Crystal record: LiIn2GaI4 (P2/m)

LiIn2GaI4 was modelled from NaIn2GaI4 (P2/m) by replacing Na by Li.

How was it computed?
PBEsol: plane-wave DFT (VASP), gave the structure
HSE06: hybrid DFT (VASP), at the PBEsol geometry
PET-OMat-S: machine-learned potential, relaxed for itself

Computing times, on virtual CPUs of a shared Intel Xeon server
Method | k-points | One run
PBEsol (VASP) | 3×5×3 | 2.3 min on 1 CPU
r2SCAN (VASP) | 3×5×3 | 3.9 min on 1 CPU
MN15 (VASP) | 2×3×2 | 4 min on 4 CPUs
HSE06 (VASP) | 2×3×2 | 2.6 min on 4 CPUs
PET-OMat-S | n/a | under 1 s on 1 CPU
One run is the wall time to compute the 8-atom cell from scratch, at fixed geometry with those k-points, plus any analysis of its bands, orbitals and charges, which differs between methods.

Spin-orbit coupling is left out of the properties listed below, though the crystal holds I. The formation energy's elemental references include the I2 molecule.

Where are the atoms?
data_LiIn2GaI4
_symmetry_space_group_name_H-M 'P2/m'
_symmetry_Int_Tables_number 10
_cell_length_a 7.875
_cell_length_b 4.518
_cell_length_c 8.148
_cell_angle_alpha 90
_cell_angle_beta 108.59
_cell_angle_gamma 90
loop_
_atom_site_label
_atom_site_fract_x
_atom_site_fract_y
_atom_site_fract_z
Li1 0 0 0
Ga1 0.5 0.5 0
In1 0 0.5 0.5
In2 0.5 0 0.5
I1 0.7526 0 0.2237
I2 0.2276 0.5 0.2162

What is known of its stability?
At 0 K, PET-OMat-S finds it unstable, with imaginary vibration at the zone centre (down to 32i cm⁻¹).

What does the calculation predict?
Property | PBEsol | HSE06 | PET-OMat-S
Band gap (eV) | 0.72 | 1.24 | n/a
Formation energy (eV/atom) | −0.706 | n/a | −0.711
Volume per atom (Å³) | 34.35 | n/a | 37.68
Bulk modulus (GPa) | 19 | n/a | 15

In PBEsol the gap is indirect; the valence edge is mainly I p, Ga s and In s; the conduction edge is mainly In p, Ga p and I s. MN15 typically makes a semiconductor's gap 1.1 eV too wide. The hybrid MN15 in the program VASP disagrees on the band gap, giving 2.36 eV. GAM in the program VASP disagrees on the volume per atom, giving 42.33 Å³.